Relaxed structures: PN2Cl5

Hydrostatic pressure was applied to PN2Cl5. The atoms and the lattice relaxed at each pressure.

PN2Cl5 (P1), relaxed in HSE06+D3 (VASP):
8
Lattice="6.1153 -0.6871 -0.5865 1.1555 5.9759 0.4064 1.8523 1.2062 6.1307" pbc="T T T"
P 0.032 0.011 0.029
Cl 6.46 3.568 0.417
Cl 1.9 0.498 0.574
Cl 5.403 0.245 1.234
N 3.437 3.259 2.444
N 4.261 3.3 3.175
Cl 6.945 1.824 4.463
Cl 3.787 6.252 4.818

PN2Cl5 (P1), relaxed in rev-vdW-DF2 (VASP):
8
Lattice="5.9316 -0.6574 -0.5505 1.1304 5.7381 0.4613 1.8243 1.2231 5.9661" pbc="T T T"
Cl 6.233 3.331 0.503
P 1.178 5.738 0.488
Cl 1.936 0.519 0.581
Cl 5.221 0.267 1.319
N 3.302 3.194 2.385
N 4.127 3.212 3.129
Cl 6.729 1.878 4.33
Cl 3.771 6.003 4.696

PN2Cl5 (P1), at 1.5 GPa, relaxed in HSE06+D3 (VASP):
8
Lattice="5.7919 -0.4912 -0.5904 1.2571 5.6526 0.509 1.7581 1.3335 5.6686" pbc="T T T"
P 0.072 0.018 0.062
Cl 6.236 3.453 0.496
Cl 1.923 0.576 0.567
Cl 5.146 0.368 1.314
N 3.466 3.151 2.002
N 3.778 3.288 3.05
Cl 6.567 2.182 4.08
Cl 3.834 6.069 4.509

PN2Cl5 (P1), at 1.5 GPa, relaxed in rev-vdW-DF2 (VASP):
8
Lattice="5.6349 -0.284 -0.5974 1.4168 5.5373 0.5385 1.747 1.3978 5.5688" pbc="T T T"
P 0.116 0.028 0.06
Cl 2.004 0.622 0.548
Cl 6.118 3.583 0.457
Cl 5.083 0.557 1.38
N 3.435 3.176 1.941
N 3.611 3.275 3.035
Cl 6.458 2.518 3.98
Cl 4.048 5.978 4.445

PN2Cl5 (P1), at 1.5 GPa, relaxed in r2SCAN+D3(BJ) (VASP):
8
Lattice="5.6674 -0.362 -0.5793 1.3512 5.5327 0.5514 1.7564 1.3853 5.5821" pbc="T T T"
P 0.1 0.028 0.064
Cl 6.141 3.5 0.528
Cl 1.965 0.597 0.554
Cl 5.083 0.501 1.373
N 3.424 3.131 1.956
N 3.673 3.257 3.028
Cl 6.485 2.401 4.018
Cl 3.955 5.976 4.473
